Relaxed structures: LaC2

The outermost plane of La on both faces of a (110) film of LaC2 was replaced by Sr, Y or Ce. The film has 15 atoms in its cell. They relaxed, at the in-plane lattice that an earlier step gave it.

A (110) film of LaC2, about 14 Å thick, relaxed in PBE:
15
Lattice="4.3144 0 0 -0.6954 4.258 0 0 0 24.1763" pbc="T T F"
C 3.824 0.417 6.468
C -0.205 3.841 6.468
La 1.809 2.129 6.652
La 0 0 9.324
C 2.306 1.707 9.295
C 1.313 2.551 9.295
C 3.822 0.419 12.088
La 1.809 2.129 12.088
C -0.203 3.839 12.088
La 0 0 14.852
C 2.306 1.707 14.881
C 1.313 2.551 14.881
La 1.809 2.129 17.524
C 3.824 0.417 17.708
C -0.205 3.841 17.708

A (110) film of LaC2, about 14 Å thick, with Sr for the outermost La, relaxed in PBE:
15
Lattice="4.3144 0 0 -0.6954 4.258 0 0 0 24.2402" pbc="T T F"
C 3.834 0.409 6.464
Sr 1.809 2.129 6.494
C -0.215 3.849 6.464
La 0 0 9.327
C 2.301 1.711 9.318
C 1.318 2.547 9.318
C 3.82 0.42 12.12
La 1.809 2.129 12.12
C -0.201 3.838 12.12
La 0 0 14.913
C 2.301 1.711 14.922
C 1.318 2.547 14.922
Sr 1.809 2.129 17.747
C 3.834 0.409 17.776
C -0.215 3.849 17.776

A (110) film of LaC2, about 14 Å thick, with Y for the outermost La, relaxed in PBE:
15
Lattice="4.3144 0 0 -0.6954 4.258 0 0 0 24.2402" pbc="T T F"
C 3.822 0.419 6.589
C -0.203 3.839 6.589
Y 1.809 2.129 6.883
C 2.309 1.705 9.314
C 1.31 2.553 9.314
La 0 0 9.382
C 3.821 0.419 12.12
La 1.809 2.129 12.12
C -0.202 3.839 12.12
La 0 0 14.858
C 2.309 1.705 14.926
C 1.31 2.553 14.926
Y 1.809 2.129 17.358
C 3.822 0.419 17.651
C -0.203 3.839 17.651

A (110) film of LaC2, about 14 Å thick, with Ce for the outermost La, spin-polarized, relaxed in PBE:
15
Lattice="4.3144 0 0 -0.6954 4.258 0 0 0 24.2402" pbc="T T F"
C 3.82 0.42 6.556
C -0.201 3.838 6.556
Ce 1.809 2.129 6.741
La 0 0 9.348
C 2.306 1.707 9.326
C 1.313 2.551 9.326
C 3.822 0.419 12.12
La 1.809 2.129 12.12
C -0.203 3.839 12.12
La 0 0 14.892
C 2.306 1.707 14.915
C 1.313 2.551 14.915
Ce 1.809 2.129 17.499
C 3.82 0.42 17.685
C -0.201 3.838 17.685
